NbVSi4 (P2)

The starting structure is Materials Project mp-1220458.

Method
VASP relaxed the atoms and the lattice in PBE, with PBE PAW potentials (Si, V_pv, Nb_pv), a 520 eV cutoff, Gaussian smearing of 0.1 eV and 7×2×7 k-points along the computed cell's own vectors. The spins are collinear and spin–orbit coupling is left out, so no moment has an orbital part. An atom's moment is the part within a sphere round it, so the atoms' moments needn't add up to the cell's.

Computing times, on virtual CPUs of a shared Intel Xeon server
Method | k-points | Work | Runs | Total CPU time
PBE (VASP) | 7×2×7 | 1 cell of 18 atoms, relaxed | 4 | 4.1 h
A total includes any relaxation, mostly from another method's geometry, and further runs for band edges, spin states, other properties or references, whose cells and meshes can differ.

The PBE formation energy is against the pure elements, each relaxed by the same method, and has no fitted corrections. In a test on known compounds, such values lay typically 0.05 eV per atom from measured enthalpies, and over 0.18 in one case of ten. It doesn't show whether the crystal is stable against other compounds.

Results
Property | Method and value
Net spin moment of the 18-atom cell | PBE gives 0.00 μB
Formation energy | PBE gives −0.492 eV/atom
Volume | PBE gives 13.86 Å³ per atom

In PBE the state given has no atom with a moment of 0.1 μB or more, and no gap or one of under 0.1 eV. Its spins started with sizes of 2.5 μB on V. The crystal was first relaxed from a start with parallel spins, and two other patterns of signs were then tried at that geometry. Both ended with much the same moments as the first. An order that wasn't tried may lie lower. The relaxation kept the symmetry of the atoms and their starting spins. Any distortions of under 0.02 Å were then averaged out.

Structure
The crystal is monoclinic, P2 (No. 3), with a = 4.686 Å, b = 13.016 Å, c = 4.706 Å, β = 119.6°. These and the sites are of the conventional cell, and the computed one has 18 atoms.

Element | Site | Position | Spin moment in PBE (μB)
Si | 2e | 0.8352, 0.0785, 0.1559 | 0.00
Si | 2e | 0.8364, 0.5849, 0.1625 | 0.00
Si | 2e | 0.3237, 0.2532, 0.1570 | 0.00
Si | 2e | 0.3203, 0.7531, 0.1534 | 0.00
Si | 2e | 0.1572, 0.4181, 0.3158 | 0.00
Si | 2e | 0.1557, 0.9122, 0.3232 | 0.00
V | 1b | 0, 0.7495, 1/2 | 0.00
V | 1c | 1/2, 0.4188, 0 | 0.00
V | 1c | 1/2, 0.9152, 0 | 0.00
Nb | 1d | 1/2, 0.0817, 1/2 | 0.00
Nb | 1d | 1/2, 0.5855, 1/2 | 0.00
Nb | 1b | 0, 0.2493, 1/2 | 0.00